Tetragonal MnFeCo2Ni2 from first principles

MnFeCo2Ni2 was built from FeCoNi (Fmm2; itself made from Fe by substitution) by making a 1 + 1 superlattice of Fe and Mn (001) planes.

The geometry is from PBEsol (VASP, 500 eV cutoff) under symmetry constraints. Single-point runs followed with r2SCAN+rVV10 (VASP). Values from the machine-learned potential PET-OMat-S follow a separate relaxation.

Computing times, on virtual CPUs of a shared server
Method | k-points | One run
PBEsol (VASP) | 15×15×4 | 2.9 min on 16 CPUs
r2SCAN+rVV10 (VASP) | 15×15×4 | 8.9 min on 16 CPUs
PET-OMat-S | n/a | under 1 s on 1 CPU
One run is the wall time to compute the 6-atom cell from scratch, at fixed geometry with those k-points, plus any analysis of its bands, orbitals and charges, which differs between methods.

The density of states is a broadened average over interpolated bands, and can be 20% or more from the value at the Fermi level itself. The formation energy's elemental references include antiferromagnetic fcc Mn. The spins were started parallel, and another order may lie lower.

The crystal is tetragonal (P4mm). Its primitive cell in JSON:
{"lattice_angstrom": [[0.0, -2.4381, 0.0], [-2.4381, 0.0, 0.0], [0.0, 0.0, -10.523]], "species": ["Mn", "Fe", "Co", "Co", "Ni", "Ni"], "fractional": [[0.0, 0.0, 0.6621], [0.5, 0.5, 0.1682], [0.0, 0.0, 0.997], [0.5, 0.5, 0.5052], [0.5, 0.5, 0.8303], [0.0, 0.0, 0.3372]]}

Formation energy (eV/atom): PET-OMat-S gives 0.016
Spin moment per atom (μB): r2SCAN+rVV10 gives 1.81
Volume per atom (Å³): PET-OMat-S gives 11.07
Bulk modulus (GPa): PET-OMat-S gives 88
Density of states within 0.4 eV of E_F (states/eV per atom): r2SCAN+rVV10 gives 0.84

The force field MEAM disagrees on the bulk modulus, giving 186 GPa. PBE in the program Quantum ESPRESSO has no result, as it failed a test of convergence. Local-orbital LDA in the program CP2K has no result, as it didn't converge within the allowed steps.

At 0 K, PET-OMat-S finds no imaginary vibration at the zone centre. In PBEsol it is unstable against its elements.